Relaxed structures: MoTe2

In a sheet of MoTe2, every Te atom was replaced by S or Se. Each began in the structure of MoTe2, and the atoms and the in-plane lattice relaxed within its symmetry.

A sheet of MoTe2, relaxed in LDA (GPAW):
3
Lattice="3.4547 0 0 -1.7274 2.9919 0 0 0 16.632" pbc="T T F"
Te 1.727 0.997 6.525
Mo 0 1.995 8.316
Te 1.727 0.997 10.107
